Relaxed structures: CdNiO2

One point defect at a time was put into CdNiO2: O vacancy; Ni vacancy; Cd vacancy. The perfect cell has 32 atoms. Its lattice was held, and the atoms relaxed.

CdNiO2 (R-3m), spin-polarized, relaxed in PBE (VASP):
{"group": "R-3m", "cell": {"a": 3.171, "c": 15.653}, "sites": [["Cd", "3a", 0, 0, 0], ["Ni", "3b", 0, 0, 0.5], ["O", "6c", 0, 0, 0.2375]]}

A neutral O vacancy in CdNiO2 (R-3m), 32-atom cell, spin-polarized, relaxed in PBE (VASP):
{"group": "R3m", "cell": {"a": 6.343, "c": 31.305}, "sites": [["Cd", "3a", 0, 0, 0.5002], ["Cd", "3a", 0, 0, 0.9991], ["Cd", "9b", 0.0013, 0.5006, 0.5], ["Cd", "9b", 0.0165, 0.5082, 0.0023], ["Ni", "3a", 0, 0, 0.2499], ["Ni", "3a", 0, 0, 0.7497], ["Ni", "9b", 0.0027, 0.5014, 0.2508], ["Ni", "9b", 0.1668, 0.3335, 0.083], ["O", "3a", 0, 0, 0.1195], ["O", "3a", 0, 0, 0.622], ["O", "3a", 0, 0, 0.8798], ["O", "9b", 0.0031, 0.5016, 0.6177], ["O", "9b", 0.0087, 0.5043, 0.1163], ["O", "9b", 0.1675, 0.3349, 0.2144], ["O", "9b", 0.168, 0.336, 0.7151]]}

A neutral Ni vacancy in CdNiO2 (R-3m), 32-atom cell, spin-polarized, relaxed in PBE (VASP):
{"group": "R-3m", "cell": {"a": 6.343, "c": 31.305}, "sites": [["Cd", "6c", 0, 0, 0.247], ["Cd", "18h", 0.0104, 0.5052, 0.7464], ["Ni", "3b", 0, 0, 0.5], ["Ni", "9d", 0, 0.5, 0.5], ["Ni", "9e", 0, 0.5, 0], ["O", "6c", 0, 0, 0.1306], ["O", "6c", 0, 0, 0.3696], ["O", "18h", 0.0113, 0.5057, 0.1321], ["O", "18h", 0.0328, 0.5164, 0.3686]]}

A neutral Cd vacancy in CdNiO2 (R-3m), 32-atom cell, spin-polarized, relaxed in PBE (VASP):
{"group": "R3m", "cell": {"a": 6.343, "c": 31.305}, "sites": [["Cd", "3a", 0, 0, 0.5], ["Cd", "9b", 0, 0.5, 0.5], ["Cd", "9b", 0.1667, 0.3334, 0.3333], ["Ni", "3a", 0, 0, 0.2491], ["Ni", "3a", 0, 0, 0.7509], ["Ni", "9b", 0.006, 0.503, 0.7482], ["Ni", "9b", 0.1697, 0.3394, 0.5851], ["O", "3a", 0, 0, 0.1181], ["O", "3a", 0, 0, 0.3811], ["O", "3a", 0, 0, 0.6189], ["O", "3a", 0, 0, 0.8819], ["O", "9b", 0.0055, 0.5027, 0.8814], ["O", "9b", 0.0243, 0.5121, 0.3848], ["O", "9b", 0.1693, 0.3385, 0.4519], ["O", "9b", 0.1789, 0.3579, 0.9486]]}
